Ba3FeHg10 (Pmm2)

The starting structure is that of Ba3Hg10Zn (Pmm2), with Zn replaced by Fe.

VASP relaxed the atoms and the lattice in PBE, with PBE PAW potentials (Fe_pv, Ba_sv_GW, Hg), a 520 eV cutoff, Gaussian smearing of 0.1 eV and 4×2×4 k-points along the computed cell's own vectors. The spins are collinear and spin–orbit coupling is left out, so no moment has an orbital part. An atom's moment is the part within a sphere round it, so the atoms' moments needn't add up to the cell's. In a test, such moments on V to Ni lay typically 0.2 to 0.4 μB from measured ordered moments. In a test, a search of spin orders like the one below ended with antiparallel spins for three in four known antiferromagnets, and with parallel ones for seven in eight ferromagnets.

Computing times, on virtual CPUs of a shared Intel Xeon server
Method | k-points | Work | Runs | Total CPU time
PBE (VASP) | 4×2×4 | 1 cell of 28 atoms, relaxed | 4 | 18 h
A total includes any relaxation, mostly from another method's geometry, and further runs for band edges, spin states, other properties or references, whose cells and meshes can differ.

The PBE formation energy is against the pure elements, each relaxed by the same method, and has no fitted corrections. In a test on known compounds, such values lay typically 0.05 eV per atom from measured enthalpies, and over 0.18 in one case of ten. It doesn't show whether the crystal is stable against other compounds.

The crystal is orthorhombic (Pmm2). Its 28-atom cell in POSCAR format:
Ba3FeHg10
1.0
7.5294 0 0
0 17.3728 0
0 0 6.2919
Fe Ba Hg
2 6 20
Direct
0 0.0684 0.0478
0 0.9316 0.0478
0.5 0.5 0.4665
0 0 0.5472
0.5 0.823 0.8071
0.5 0.177 0.8071
0 0.6738 0.1717
0 0.3262 0.1717
0.5 0.2833 0.3431
0.5 0.7167 0.3431
0 0.1849 0.7566
0 0.8151 0.7566
0.788 0.3419 0.6584
0.212 0.3419 0.6584
0.788 0.6581 0.6584
0.212 0.6581 0.6584
0.7638 0.1506 0.2955
0.2362 0.1506 0.2955
0.7638 0.8494 0.2955
0.2362 0.8494 0.2955
0.7981 0.5 0.9894
0.2019 0.5 0.9894
0.6861 0 0.0005
0.3139 0 0.0005
0.5 0 0.4822
0 0.5 0.506
0.5 0.3825 0.975
0.5 0.6175 0.975

Spin moments in μB, in the same order of atoms:
PBE: 2.53 2.53 −0.01 −0.04 −0.01 −0.01 −0.01 −0.01 −0.01 −0.01 −0.02 −0.02 0.00 0.00 0.00 0.00 −0.01 −0.01 −0.01 −0.01 0.00 0.00 −0.04 −0.04 −0.01 0.00 0.00 0.00

Net spin moment of the 28-atom cell: PBE gives 4.04 μB
Formation energy: PBE gives −0.286 eV/atom
Volume: PBE gives 29.39 Å³ per atom

In PBE the state given has parallel spins, and no gap or one of under 0.1 eV. Its spins started with sizes of 3 μB on Fe. The crystal was first relaxed from a start with parallel spins, and one other pattern of signs was then tried at that geometry. The first state is the one given. The other had antiparallel spins that cancel, and lay 129 meV per atom of Fe above it. An order that wasn't tried may lie lower. The relaxation kept the symmetry of the atoms and their starting spins. Any distortions of under 0.02 Å were then averaged out.